Relaxed structures: Ba2YFe3O8

The amount of Br in Ba2YFe3O8 was varied, by putting it in place of one O atom (site 1 of 3) in cells of 28 and 14 atoms. In each cell the atoms and the lattice relaxed.

Ba2YFe3O8 (P4/mmm), spin-polarized, not the ground state, relaxed in PBEsol:
{"group": "P4/mmm", "cell": {"a": 3.87, "c": 11.206}, "sites": [["Ba", "2g", 0, 0, 0.3314], ["Fe", "1d", 0.5, 0.5, 0.5], ["Fe", "2h", 0.5, 0.5, 0.1542], ["O", "2e", 0, 0.5, 0.5], ["O", "2h", 0.5, 0.5, 0.3247], ["O", "4i", 0, 0.5, 0.1252], ["Y", "1a", 0, 0, 0]]}

Br substituting for O (site 1 of 3) in Ba2YFe3O8 (P4/mmm), 6.25% Br, spin-polarized, not the ground state, relaxed in r2SCAN:
28
Lattice="-3.8708 3.7344 0.1103 -3.8708 -3.7344 -0.1103 3.8708 0.3065 14.9985" pbc="T T T"
Y -3.873 -3.66 -0.03
Y -3.873 0.069 0.139
O -5.813 0.034 1.424
O -1.933 0.034 1.424
O -3.873 -1.842 1.484
O -3.873 1.905 1.554
Fe -1.929 -1.852 2.007
Fe -1.946 1.882 2.118
O -1.901 -1.907 3.836
O -1.973 1.828 3.946
Ba -3.873 -0.088 4.449
Ba -0.002 -0.023 4.416
O -5.819 -0.109 6.365
O -1.927 -0.109 6.365
Fe -1.566 -1.985 6.872
Fe -2.308 1.75 6.982
O -3.873 1.648 8.028
Br -0.002 1.701 8.348
Ba -3.873 0.552 10.376
O -1.912 -1.371 11.208
Ba -0.002 0.497 11.307
O -1.963 2.364 11.318
Fe -1.935 -1.427 13.059
Fe -1.94 2.307 13.169
O -0.002 -1.427 13.605
O -1.917 0.422 13.677
O 1.913 0.422 13.677
O -0.002 2.269 13.684

Br substituting for O (site 1 of 3) in Ba2YFe3O8 (P4/mmm), 6.25% Br, spin-polarized, not the ground state, relaxed in PBEsol:
28
Lattice="-3.8734 3.7824 0.0959 -3.8734 -3.7824 -0.0959 3.8734 0.3007 13.3837" pbc="T T T"
Y -3.875 -3.722 0.012
Y -3.875 0.057 0.206
O -3.875 -1.875 1.607
O -5.815 0.023 1.604
O -1.935 0.023 1.604
O -3.875 1.919 1.7
Fe -1.929 -1.875 1.82
Fe -1.949 1.907 1.916
O -1.932 -1.928 3.823
Ba -3.875 -0.077 3.903
Ba -0.002 0.005 3.873
O -1.945 1.854 3.919
Fe -1.713 -1.973 5.736
O -5.821 -0.091 5.781
O -1.93 -0.091 5.781
Fe -2.164 1.81 5.832
O -3.875 1.724 6.59
Br -0.002 1.759 7.169
Ba -3.875 0.587 8.968
O -1.894 -1.437 9.843
O -1.983 2.346 9.939
Ba -0.002 0.463 9.976
Fe -1.935 -1.483 11.702
Fe -1.942 2.3 11.798
O -0.002 -1.475 12.141
O -1.915 0.396 12.191
O 1.912 0.396 12.191
O -0.002 2.263 12.21

Br substituting for O (site 1 of 3) in Ba2YFe3O8 (P4/mmm), 12.5% Br, spin-polarized, not the ground state, relaxed in r2SCAN:
14
Lattice="3.9123 0 0.0005 0 3.7743 0 0.001 0 15.1415" pbc="T T T"
O 1.946 0.008 1.291
O 3.901 1.895 1.327
Fe 1.944 1.895 1.821
O 1.944 1.895 3.665
Ba 3.9 0.008 3.98
Br 3.898 1.895 6.73
Fe 1.944 1.895 8.487
O 1.943 0.008 8.945
Ba 3.901 0.008 10.854
O 1.946 1.895 11.256
Fe 1.946 1.895 13.091
O 3.902 1.895 13.604
O 1.946 0.008 13.698
Y 3.901 0.008 15.02

Br substituting for O (site 1 of 3) in Ba2YFe3O8 (P4/mmm), 12.5% Br, spin-polarized, not the ground state, relaxed in PBEsol:
14
Lattice="3.8596 0 0.0007 0 3.7881 0 0.002 0 13.9019" pbc="T T T"
O 1.917 0.008 1.224
O 3.847 1.902 1.228
Fe 1.917 1.902 1.568
O 1.917 1.902 3.434
Ba 3.847 0.008 3.724
Br 3.851 1.902 6.423
Fe 1.92 1.902 8.149
O 1.92 0.008 8.167
O 1.92 1.902 10.026
Ba 3.85 0.008 10.07
Fe 1.919 1.902 12.108
O 1.919 0.008 12.312
O 3.849 1.902 12.265
Y 3.849 0.008 13.757
